Relaxed structures: TaSi4C5

The amount of B in TaSi4C5 was varied, by putting it in place of one C atom (site 5 of 5) in cells of 40 and 10 atoms. In each cell the atoms and the lattice relaxed.

B substituting for C (site 5 of 5) in TaSi4C5 (R3m), 5% B, relaxed in PBEsol:
{"group": "R3m", "cell": {"a": 6.286, "c": 39.215}, "sites": [["B", "3a", 0, 0, 0.402], ["C", "3a", 0, 0, 0.0058], ["C", "3a", 0, 0, 0.1978], ["C", "3a", 0, 0, 0.593], ["C", "3a", 0, 0, 0.7998], ["C", "9b", 0.0019, 0.501, 0.8004], ["C", "9b", 0.167, 0.3339, 0.7362], ["C", "9b", 0.1671, 0.3341, 0.928], ["C", "9b", 0.1672, 0.3344, 0.5306], ["C", "9b", 0.1705, 0.3411, 0.338], ["Si", "3a", 0, 0, 0.149], ["Si", "3a", 0, 0, 0.3515], ["Si", "3a", 0, 0, 0.5451], ["Si", "3a", 0, 0, 0.7512], ["Si", "9b", 0.0038, 0.5019, 0.7513], ["Si", "9b", 0.1667, 0.3335, 0.4817], ["Si", "9b", 0.1669, 0.3337, 0.8793], ["Si", "9b", 0.1669, 0.3337, 0.688], ["Ta", "3a", 0, 0, 0.9516], ["Ta", "9b", 0.1691, 0.3383, 0.2843]]}

B substituting for C (site 5 of 5) in TaSi4C5 (R3m), 20% B, relaxed in PBEsol:
10
Lattice="-1.5795 2.7357 0 1.5795 2.7357 0 1.5795 -0.9119 -13.3326" pbc="T T T"
Ta 0 1.824 -11.331
C 1.579 0.912 -10.414
Si 1.579 0.912 -8.513
C 1.579 2.736 -7.925
Si 1.579 2.736 -6.008
C 0 1.824 -5.428
Si 0 1.824 -3.511
B 0 3.648 -2.723
Si 0 3.648 -0.725
C 1.579 2.736 -0.086
